Relaxed structures: MnCr2O4

One point defect at a time was put into MnCr2O4: Cr vacancy; Mn-on-Cr antisite; Cr-on-Mn antisite. The perfect cell has 28 atoms. Its lattice was held, and the atoms relaxed.

A neutral Mn-on-Cr antisite in MnCr2O4 (I41md), 28-atom cell, spin-polarized, relaxed in PBEsol (VASP):
28
Lattice="0 -4.2032 4.2032 0 -4.2032 -4.2032 8.1893 0 0" pbc="T T T"
Mn 4.079 -4.186 -4.179
O 0.939 -5.098 -3.267
Cr 7.14 -5.252 -3.147
Mn 1.002 -3.158 -3.146
O 5.167 -5.368 -3.016
O 2.96 -3.038 -3.003
Mn 2.04 -6.282 -2.117
Mn 6.136 -2.111 -2.097
O 5.168 -7.225 -1.156
O 7.084 -5.366 -1.17
O 2.998 -1.161 -1.146
Cr 5.094 -5.244 -1.031
Cr 3.043 -3.141 -1.006
O 1.112 -2.998 -0.999
Cr 1.006 -1.033 -1.03
O 3.118 -5.127 -0.9
O 5.042 -3.27 -0.918
O 7.218 -0.925 -0.925
Mn 8.173 -4.219 0.031
O 7.247 -7.467 0.923
O 5.038 -5.132 0.947
O 3.14 -3.28 0.961
Cr 3.05 -5.259 1.083
Cr 5.097 -3.152 1.061
O 1.071 -5.402 1.202
O 7.07 -3.02 1.167
O 0.926 -3.274 3.143
Cr 7.153 -3.143 3.129

A neutral Cr-on-Mn antisite in MnCr2O4 (I41md), 28-atom cell, spin-polarized, relaxed in PBEsol (VASP):
28
Lattice="0 -4.2032 4.2032 0 -4.2032 -4.2032 8.1893 0 0" pbc="T T T"
O 7.245 -3.275 -3.275
Cr 1.043 -3.158 -3.158
O 3.053 -3.034 -3.034
Mn 6.146 -2.102 -2.102
O 7.091 -5.377 -1.174
O 1.106 -3.029 -1.174
O 3.053 -1.169 -1.169
Cr 3.08 -3.146 -1.057
Cr 5.101 -5.252 -1.048
Cr 1.043 -1.045 -1.045
O 3.135 -5.13 -0.927
O 5.063 -3.274 -0.929
O 7.245 -0.928 -0.928
Mn 0.005 -4.203 0
Cr 4.142 0 0
O 5.063 -5.133 0.929
O 3.135 -3.276 0.927
O 0.937 -0.932 0.932
Cr 5.101 -3.155 1.048
Cr 3.08 -5.26 1.057
Cr 7.143 -1.055 1.055
O 1.106 -5.377 1.174
O 7.091 -3.029 1.174
O 5.111 -1.182 1.182
Mn 2.045 -2.102 2.102
O 5.111 -3.021 3.021
Cr 7.143 -3.148 3.148
O 0.937 -3.271 3.271
